Relaxed structures: NbNiNO

In NbNiNO, every Ni atom was replaced by Co, Zn or Pd. Each began in the structure of NbNiNO, and the atoms and the lattice relaxed within its symmetry.

NbNiNO (P4/nmm), unstable to distortion according to a learned potential, relaxed in PBEsol (our DFT code):
{"group": "P4/nmm", "origin": 2, "cell": {"a": 3.238, "c": 7.05}, "sites": [["N", "2c", 0.25, 0.25, 0.1985], ["Nb", "2c", 0.25, 0.25, 0.691], ["Ni", "2a", 0.25, 0.75, 0], ["O", "2b", 0.25, 0.75, 0.5]]}

NbNiNO (P4/nmm), unstable to distortion according to a learned potential, relaxed in LDA (VASP):
{"group": "P4/nmm", "origin": 2, "cell": {"a": 3.213, "c": 7.005}, "sites": [["N", "2c", 0.25, 0.25, 0.1977], ["Nb", "2c", 0.25, 0.25, 0.6914], ["Ni", "2a", 0.25, 0.75, 0], ["O", "2b", 0.25, 0.75, 0.5]]}

NbNiNO (P4/nmm), unstable to distortion according to a learned potential, relaxed in BEEF-vdW (VASP):
{"group": "P4/nmm", "origin": 2, "cell": {"a": 3.28, "c": 7.188}, "sites": [["N", "2c", 0.25, 0.25, 0.2036], ["Nb", "2c", 0.25, 0.25, 0.6895], ["Ni", "2a", 0.25, 0.75, 0], ["O", "2b", 0.25, 0.75, 0.5]]}

NbNiNO (P4/nmm), unstable to distortion according to a learned potential, relaxed in HSE06 (our DFT code):
{"group": "P4/nmm", "origin": 2, "cell": {"a": 3.223, "c": 7.056}, "sites": [["N", "2c", 0.25, 0.25, 0.2036], ["Nb", "2c", 0.25, 0.25, 0.6909], ["Ni", "2a", 0.25, 0.75, 0], ["O", "2b", 0.25, 0.75, 0.5]]}

NbCoNO (P4/nmm), unstable to distortion according to a learned potential, relaxed in PBEsol (our DFT code):
{"group": "P4/nmm", "origin": 2, "cell": {"a": 3.26, "c": 6.933}, "sites": [["Co", "2a", 0.25, 0.75, 0], ["N", "2c", 0.25, 0.25, 0.1782], ["Nb", "2c", 0.25, 0.25, 0.6926], ["O", "2b", 0.25, 0.75, 0.5]]}

NbCoNO (P4/nmm), unstable to distortion according to a learned potential, relaxed in LDA (VASP):
{"group": "P4/nmm", "origin": 2, "cell": {"a": 3.233, "c": 6.899}, "sites": [["Co", "2a", 0.25, 0.75, 0], ["N", "2c", 0.25, 0.25, 0.1778], ["Nb", "2c", 0.25, 0.25, 0.6928], ["O", "2b", 0.25, 0.75, 0.5]]}

NbCoNO (P4/nmm), unstable to distortion according to a learned potential, relaxed in BEEF-vdW (VASP):
{"group": "P4/nmm", "origin": 2, "cell": {"a": 3.307, "c": 7.023}, "sites": [["Co", "2a", 0.25, 0.75, 0], ["N", "2c", 0.25, 0.25, 0.1819], ["Nb", "2c", 0.25, 0.25, 0.6918], ["O", "2b", 0.25, 0.75, 0.5]]}

NbCoNO (P4/nmm), unstable to distortion according to a learned potential, relaxed in HSE06 (our DFT code):
{"group": "P4/nmm", "origin": 2, "cell": {"a": 3.238, "c": 6.929}, "sites": [["Co", "2a", 0.25, 0.75, 0], ["N", "2c", 0.25, 0.25, 0.1861], ["Nb", "2c", 0.25, 0.25, 0.6932], ["O", "2b", 0.25, 0.75, 0.5]]}

NbZnNO (P4/nmm), unstable to distortion according to a learned potential, relaxed in r2SCAN (our DFT code):
{"group": "P4/nmm", "origin": 2, "cell": {"a": 3.156, "c": 8.813}, "sites": [["N", "2c", 0.25, 0.25, 0.2604], ["Nb", "2c", 0.25, 0.25, 0.6579], ["O", "2b", 0.25, 0.75, 0.5], ["Zn", "2a", 0.25, 0.75, 0]]}

NbZnNO (P4/nmm), unstable to distortion according to a learned potential, relaxed in PBEsol (our DFT code):
{"group": "P4/nmm", "origin": 2, "cell": {"a": 3.149, "c": 8.606}, "sites": [["N", "2c", 0.25, 0.25, 0.257], ["Nb", "2c", 0.25, 0.25, 0.6613], ["O", "2b", 0.25, 0.75, 0.5], ["Zn", "2a", 0.25, 0.75, 0]]}

NbZnNO (P4/nmm), unstable to distortion according to a learned potential, relaxed in LDA (VASP):
{"group": "P4/nmm", "origin": 2, "cell": {"a": 3.127, "c": 8.531}, "sites": [["N", "2c", 0.25, 0.25, 0.2567], ["Nb", "2c", 0.25, 0.25, 0.662], ["O", "2b", 0.25, 0.75, 0.5], ["Zn", "2a", 0.25, 0.75, 0]]}

NbZnNO (P4/nmm), unstable to distortion according to a learned potential, relaxed in BEEF-vdW (VASP):
{"group": "P4/nmm", "origin": 2, "cell": {"a": 3.196, "c": 8.873}, "sites": [["N", "2c", 0.25, 0.25, 0.26], ["Nb", "2c", 0.25, 0.25, 0.6578], ["O", "2b", 0.25, 0.75, 0.5], ["Zn", "2a", 0.25, 0.75, 0]]}

NbZnNO (P4/nmm), unstable to distortion according to a learned potential, relaxed in HSE06 (our DFT code):
{"group": "P4/nmm", "origin": 2, "cell": {"a": 3.149, "c": 8.685}, "sites": [["N", "2c", 0.25, 0.25, 0.2592], ["Nb", "2c", 0.25, 0.25, 0.6586], ["O", "2b", 0.25, 0.75, 0.5], ["Zn", "2a", 0.25, 0.75, 0]]}

NbPdNO (P4/nmm), unstable to distortion according to a learned potential, relaxed in PBEsol (our DFT code):
{"group": "P4/nmm", "origin": 2, "cell": {"a": 3.401, "c": 7.342}, "sites": [["N", "2c", 0.25, 0.25, 0.239], ["Nb", "2c", 0.25, 0.25, 0.6777], ["O", "2b", 0.25, 0.75, 0.5], ["Pd", "2a", 0.25, 0.75, 0]]}

NbPdNO (P4/nmm), unstable to distortion according to a learned potential, relaxed in LDA (VASP):
{"group": "P4/nmm", "origin": 2, "cell": {"a": 3.378, "c": 7.295}, "sites": [["N", "2c", 0.25, 0.25, 0.2384], ["Nb", "2c", 0.25, 0.25, 0.6777], ["O", "2b", 0.25, 0.75, 0.5], ["Pd", "2a", 0.25, 0.75, 0]]}

NbPdNO (P4/nmm), unstable to distortion according to a learned potential, relaxed in BEEF-vdW (VASP):
{"group": "P4/nmm", "origin": 2, "cell": {"a": 3.439, "c": 7.564}, "sites": [["N", "2c", 0.25, 0.25, 0.243], ["Nb", "2c", 0.25, 0.25, 0.6754], ["O", "2b", 0.25, 0.75, 0.5], ["Pd", "2a", 0.25, 0.75, 0]]}

NbPdNO (P4/nmm), unstable to distortion according to a learned potential, relaxed in HSE06 (our DFT code):
{"group": "P4/nmm", "origin": 2, "cell": {"a": 3.369, "c": 7.472}, "sites": [["N", "2c", 0.25, 0.25, 0.2431], ["Nb", "2c", 0.25, 0.25, 0.6772], ["O", "2b", 0.25, 0.75, 0.5], ["Pd", "2a", 0.25, 0.75, 0]]}

NbPdNO (P4/nmm), held on the lattice of NbNiNO, relaxed in r2SCAN (our DFT code):
{"group": "P4/nmm", "origin": 2, "cell": {"a": 3.248, "c": 7.111}, "sites": [["N", "2c", 0.25, 0.25, 0.2417], ["Nb", "2c", 0.25, 0.25, 0.682], ["O", "2b", 0.25, 0.75, 0.5], ["Pd", "2a", 0.25, 0.75, 0]]}

NbPdNO (P4/nmm), held on the lattice of NbNiNO, relaxed in PBEsol (our DFT code):
{"group": "P4/nmm", "origin": 2, "cell": {"a": 3.238, "c": 7.05}, "sites": [["N", "2c", 0.25, 0.25, 0.2409], ["Nb", "2c", 0.25, 0.25, 0.6833], ["O", "2b", 0.25, 0.75, 0.5], ["Pd", "2a", 0.25, 0.75, 0]]}

NbPdNO (P4/nmm), held on the lattice of NbNiNO, relaxed in LDA (VASP):
{"group": "P4/nmm", "origin": 2, "cell": {"a": 3.213, "c": 7.006}, "sites": [["N", "2c", 0.25, 0.25, 0.2408], ["Nb", "2c", 0.25, 0.25, 0.6832], ["O", "2b", 0.25, 0.75, 0.5], ["Pd", "2a", 0.25, 0.75, 0]]}

NbPdNO (P4/nmm), held on the lattice of NbNiNO, relaxed in BEEF-vdW (VASP):
{"group": "P4/nmm", "origin": 2, "cell": {"a": 3.28, "c": 7.19}, "sites": [["N", "2c", 0.25, 0.25, 0.2427], ["Nb", "2c", 0.25, 0.25, 0.6821], ["O", "2b", 0.25, 0.75, 0.5], ["Pd", "2a", 0.25, 0.75, 0]]}

NbPdNO (P4/nmm), held on the lattice of NbNiNO, relaxed in HSE06 (our DFT code):
{"group": "P4/nmm", "origin": 2, "cell": {"a": 3.223, "c": 7.057}, "sites": [["N", "2c", 0.25, 0.25, 0.2418], ["Nb", "2c", 0.25, 0.25, 0.6835], ["O", "2b", 0.25, 0.75, 0.5], ["Pd", "2a", 0.25, 0.75, 0]]}
